Relaxed structures: RuSi

In RuSi, one Si atom in 16 was replaced by Co, Ni or Te. All runs used one cell of 32 atoms, in which the atoms and the lattice relaxed.

RuSi (P213), relaxed in SG4 (VASP):
{"group": "P2_13", "cell": {"a": 4.685}, "sites": [["Ru", "4a", 0.118, 0.882, 0.382], ["Si", "4a", 0.0888, 0.4112, 0.5888]]}

RuSi (P213), relaxed in r2SCAN+rVV10 (our DFT code):
{"group": "P2_13", "cell": {"a": 4.694}, "sites": [["Ru", "4a", 0.1198, 0.8802, 0.3802], ["Si", "4a", 0.0879, 0.4121, 0.5879]]}

Co substituting for Si in RuSi (P213), 1 in 16, spin-polarized, relaxed in r2SCAN (our DFT code):
{"group": "R3", "cell": {"a": 13.28, "c": 8.168}, "sites": [["Co", "3a", 0, 0, 0.4018], ["Ru", "3a", 0, 0, 0.1036], ["Ru", "9b", 0.0023, 0.6279, 0.6257], ["Ru", "9b", 0.0048, 0.1275, 0.6302], ["Ru", "9b", 0.0416, 0.2125, 0.9606], ["Ru", "9b", 0.1659, 0.3338, 0.4548], ["Ru", "9b", 0.172, 0.4607, 0.9603], ["Si", "9b", 0.0527, 0.86, 0.1998], ["Si", "9b", 0.0542, 0.3572, 0.1983], ["Si", "9b", 0.1379, 0.1129, 0.8643], ["Si", "9b", 0.1452, 0.6948, 0.192], ["Si", "9b", 0.1658, 0.8323, 0.7455]]}

Co substituting for Si in RuSi (P213), 1 in 16, spin-polarized, relaxed in PBEsol (our DFT code) (doubtful):
{"group": "R3", "cell": {"a": 13.227, "c": 8.13}, "sites": [["Co", "3a", 0, 0, 0.8972], ["Ru", "3a", 0, 0, 0.6021], ["Ru", "9b", 0.0033, 0.6288, 0.1263], ["Ru", "9b", 0.0067, 0.1259, 0.1294], ["Ru", "9b", 0.0414, 0.2135, 0.4609], ["Ru", "9b", 0.1658, 0.3343, 0.9529], ["Ru", "9b", 0.173, 0.4611, 0.4619], ["Si", "9b", 0.0529, 0.8601, 0.7013], ["Si", "9b", 0.0539, 0.357, 0.6994], ["Si", "9b", 0.1377, 0.1131, 0.3652], ["Si", "9b", 0.1457, 0.6947, 0.6915], ["Si", "9b", 0.1657, 0.8322, 0.2448]]}

Co substituting for Si in RuSi (P213), 1 in 16, spin-polarized, relaxed in r2SCAN+rVV10 (our DFT code):
{"group": "R3", "cell": {"a": 13.251, "c": 8.148}, "sites": [["Co", "3a", 0, 0, 0.4016], ["Ru", "3a", 0, 0, 0.1033], ["Ru", "9b", 0.0028, 0.628, 0.626], ["Ru", "9b", 0.0052, 0.1277, 0.6302], ["Ru", "9b", 0.0413, 0.2126, 0.9609], ["Ru", "9b", 0.1659, 0.3338, 0.454], ["Ru", "9b", 0.1724, 0.461, 0.9607], ["Si", "9b", 0.0527, 0.8597, 0.1997], ["Si", "9b", 0.054, 0.357, 0.1984], ["Si", "9b", 0.1377, 0.113, 0.8642], ["Si", "9b", 0.1452, 0.6949, 0.1923], ["Si", "9b", 0.1659, 0.8324, 0.7453]]}

Ni substituting for Si in RuSi (P213), 1 in 16, spin-polarized, relaxed in r2SCAN (our DFT code):
{"group": "R3", "cell": {"a": 13.264, "c": 8.164}, "sites": [["Ni", "3a", 0, 0, 0.6021], ["Ru", "3a", 0, 0, 0.8967], ["Ru", "9b", 0.0008, 0.4989, 0.8791], ["Ru", "9b", 0.0402, 0.7047, 0.7082], ["Ru", "9b", 0.0458, 0.208, 0.7068], ["Ru", "9b", 0.1263, 0.0065, 0.3694], ["Ru", "9b", 0.1627, 0.4539, 0.7055], ["Si", "9b", 0.0244, 0.3883, 0.1346], ["Si", "9b", 0.0252, 0.8877, 0.1346], ["Si", "9b", 0.0279, 0.8131, 0.4765], ["Si", "9b", 0.1658, 0.8316, 0.9218], ["Si", "9b", 0.192, 0.1386, 0.7972]]}

Ni substituting for Si in RuSi (P213), 1 in 16, spin-polarized, relaxed in PBEsol (our DFT code):
{"group": "R3", "cell": {"a": 13.218, "c": 8.138}, "sites": [["Ni", "3a", 0, 0, 0.6025], ["Ru", "3a", 0, 0, 0.898], ["Ru", "9b", 0.0009, 0.499, 0.8809], ["Ru", "9b", 0.0408, 0.7043, 0.7075], ["Ru", "9b", 0.0462, 0.2072, 0.7063], ["Ru", "9b", 0.1263, 0.0078, 0.369], ["Ru", "9b", 0.1613, 0.4531, 0.7053], ["Si", "9b", 0.0241, 0.3881, 0.1343], ["Si", "9b", 0.0247, 0.8872, 0.1341], ["Si", "9b", 0.0283, 0.8134, 0.4757], ["Si", "9b", 0.1657, 0.8318, 0.9227], ["Si", "9b", 0.1921, 0.139, 0.7973]]}

Ni substituting for Si in RuSi (P213), 1 in 16, spin-polarized, relaxed in r2SCAN+rVV10 (our DFT code):
{"group": "R3", "cell": {"a": 13.235, "c": 8.145}, "sites": [["Ni", "3a", 0, 0, 0.602], ["Ru", "3a", 0, 0, 0.8969], ["Ru", "9b", 0.0009, 0.4989, 0.88], ["Ru", "9b", 0.0405, 0.7045, 0.7079], ["Ru", "9b", 0.046, 0.2078, 0.7065], ["Ru", "9b", 0.1266, 0.007, 0.3693], ["Ru", "9b", 0.1622, 0.4537, 0.7053], ["Si", "9b", 0.0242, 0.3881, 0.1346], ["Si", "9b", 0.0249, 0.8875, 0.1346], ["Si", "9b", 0.028, 0.8132, 0.4762], ["Si", "9b", 0.1658, 0.8317, 0.9222], ["Si", "9b", 0.1921, 0.1388, 0.7971]]}

Te substituting for Si in RuSi (P213), 1 in 16, relaxed in r2SCAN (our DFT code):
{"group": "R3", "cell": {"a": 13.392, "c": 8.26}, "sites": [["Ru", "3a", 0, 0, 0.8977], ["Ru", "9b", 0.0008, 0.1297, 0.3674], ["Ru", "9b", 0.039, 0.2066, 0.7105], ["Ru", "9b", 0.0485, 0.7133, 0.703], ["Ru", "9b", 0.1594, 0.4548, 0.7113], ["Ru", "9b", 0.1637, 0.8283, 0.2073], ["Si", "9b", 0.0013, 0.4988, 0.587], ["Si", "9b", 0.0238, 0.8853, 0.135], ["Si", "9b", 0.0265, 0.3865, 0.1409], ["Si", "9b", 0.0327, 0.8028, 0.4584], ["Si", "9b", 0.189, 0.7231, 0.4828], ["Te", "3a", 0, 0, 0.5916]]}

Te substituting for Si in RuSi (P213), 1 in 16, relaxed in PBEsol (our DFT code):
{"group": "R3", "cell": {"a": 13.34, "c": 8.228}, "sites": [["Ru", "3a", 0, 0, 0.1011], ["Ru", "9b", 0.0005, 0.1294, 0.6333], ["Ru", "9b", 0.0023, 0.5048, 0.124], ["Ru", "9b", 0.0031, 0.6211, 0.6302], ["Ru", "9b", 0.0375, 0.2123, 0.9562], ["Ru", "9b", 0.1675, 0.4605, 0.9573], ["Si", "9b", 0.0529, 0.3589, 0.1931], ["Si", "9b", 0.0561, 0.8556, 0.1852], ["Si", "9b", 0.1371, 0.6994, 0.2072], ["Si", "9b", 0.1383, 0.1149, 0.865], ["Si", "9b", 0.1657, 0.3346, 0.7455], ["Te", "3a", 0, 0, 0.4081]]}

Te substituting for Si in RuSi (P213), 1 in 16, relaxed in SG4 (VASP):
{"group": "R3", "cell": {"a": 13.321, "c": 8.216}, "sites": [["Ru", "3a", 0, 0, 0.1003], ["Ru", "9b", 0.0015, 0.1298, 0.6338], ["Ru", "9b", 0.0024, 0.5046, 0.1222], ["Ru", "9b", 0.004, 0.6219, 0.6303], ["Ru", "9b", 0.0372, 0.2127, 0.957], ["Ru", "9b", 0.1687, 0.4609, 0.958], ["Si", "9b", 0.0528, 0.3584, 0.1936], ["Si", "9b", 0.0558, 0.8553, 0.1858], ["Si", "9b", 0.1377, 0.6995, 0.2068], ["Si", "9b", 0.1381, 0.115, 0.8651], ["Si", "9b", 0.1658, 0.3344, 0.7448], ["Te", "3a", 0, 0, 0.4077]]}

Te substituting for Si in RuSi (P213), 1 in 16, relaxed in r2SCAN+rVV10 (our DFT code):
{"group": "R3", "cell": {"a": 13.356, "c": 8.239}, "sites": [["Ru", "3a", 0, 0, 0.8981], ["Ru", "9b", 0.0002, 0.1293, 0.3671], ["Ru", "9b", 0.0396, 0.2063, 0.7101], ["Ru", "9b", 0.0486, 0.7128, 0.703], ["Ru", "9b", 0.159, 0.4546, 0.7108], ["Ru", "9b", 0.1639, 0.8284, 0.2084], ["Si", "9b", 0.0012, 0.4989, 0.5875], ["Si", "9b", 0.0236, 0.8852, 0.1349], ["Si", "9b", 0.0261, 0.3864, 0.1406], ["Si", "9b", 0.0328, 0.8032, 0.4587], ["Si", "9b", 0.1889, 0.7229, 0.4823], ["Te", "3a", 0, 0, 0.5918]]}
